Computed properties of SnGeSeS (Cm)

SnGeSeS was built from SnGeO2 (Cmc21; itself made from SnO by substitution) by replacing O by Se, then making a 2 + 2 superlattice of Se and S (001) planes.

PBEsol: plane-wave DFT (VASP), gave the structure
PBE0@PBE: hybrid DFT (GPAW), at the PBEsol geometry
PET-OMAD-S: machine-learned potential, relaxed for itself

Computing times, on virtual CPUs of a shared server
Method | k-points | One run
PBEsol (VASP) | 7×7×2 | not given
r2SCAN (GPAW) | 7×7×2 | 4.8 min on 4 CPUs
PBE0@PBE (GPAW) | 4×4×1 | 62 s on 2 CPUs
PET-OMAD-S | n/a | under 1 s on 1 CPU
One run is the wall time to compute the 8-atom cell from scratch, at fixed geometry with those k-points, plus any analysis of its bands, orbitals and charges, which differs between methods.

A machine-learned potential finds that this structure, once disturbed, distorts and gains at least 15 meV per atom. The PBE0@PBE k-mesh misses a band edge, which was reached by a step of 0.18 eV along the PBEsol bands. The formation energy's elemental references include the S8 molecule.

Property | Method and value
Band gap (eV) | PBE0@PBE gives 0.98
Formation energy (eV/atom) | PBEsol gives −0.324, PET-OMAD-S gives −0.335
Volume per atom (Å³) | PBEsol gives 23.48, PET-OMAD-S gives 23.36

The polar vibrations of monochalcogenides of Ge, Sn or Pb are sensitive to the pseudopotential, the basis and, with a narrow gap or none, the k-mesh. Under one functional, two programs can differ on them by tens of cm⁻¹, and even on whether the cell is stable, so a difference between methods needn't come from the functional. At 0 K, PBEsol finds it unstable against strain.

data_SnGeSeS
_symmetry_space_group_name_H-M 'Cm'
_symmetry_Int_Tables_number 8
_cell_length_a 5.74
_cell_length_b 5.697
_cell_length_c 11.491
_cell_angle_alpha 90
_cell_angle_beta 90.82
_cell_angle_gamma 90
loop_
_atom_site_label
_atom_site_fract_x
_atom_site_fract_y
_atom_site_fract_z
S1 0.5118 0 0.991
Se1 0.498 0 0.4974
S2 0.955 0 0.7619
Se2 0.9743 0 0.2589
Ge1 0.5298 0 0.7756
Ge2 0.5213 0 0.2695
Sn1 0.0118 0 0.0082
Sn2 0.9979 0 0.5206